Relaxed structures: HfTaSe4

Biaxial strain was applied to a sheet of HfTaSe4 in its plane. Positive strain is tensile. Only the atoms relaxed in the strained cells.

A sheet of HfTaSe4, -3% biaxial strain in its plane, relaxed in PBE:
6
Lattice="3.5102 0 0 0 6.1061 0 0 0 16.2754" pbc="T T F"
Se 1.755 1.061 6.463
Se 0 4.04 6.48
Hf 0 0 8.138
Ta 1.755 3.053 8.138
Se 0 2.066 9.796
Se 1.755 5.045 9.812

A sheet of HfTaSe4, -1.5% biaxial strain in its plane, relaxed in PBE:
6
Lattice="3.5645 0 0 0 6.2005 0 0 0 16.2754" pbc="T T F"
Se 1.782 1.079 6.486
Se 0 4.1 6.502
Hf 0 0 8.138
Ta 1.782 3.1 8.138
Se 0 2.101 9.773
Se 1.782 5.121 9.789

A sheet of HfTaSe4, +1.5% biaxial strain in its plane, relaxed in PBE:
6
Lattice="3.673 0 0 0 6.3894 0 0 0 16.2754" pbc="T T F"
Se 1.837 1.117 6.531
Se 0 4.22 6.547
Hf 0 0 8.138
Ta 1.837 3.195 8.138
Se 0 2.17 9.729
Se 1.837 5.272 9.744

A sheet of HfTaSe4, +3% biaxial strain in its plane, relaxed in PBE:
6
Lattice="3.7273 0 0 0 6.4838 0 0 0 16.2754" pbc="T T F"
Se 1.864 1.135 6.554
Se 0 4.28 6.569
Hf 0 0 8.138
Ta 1.864 3.242 8.138
Se 0 2.204 9.706
Se 1.864 5.348 9.721
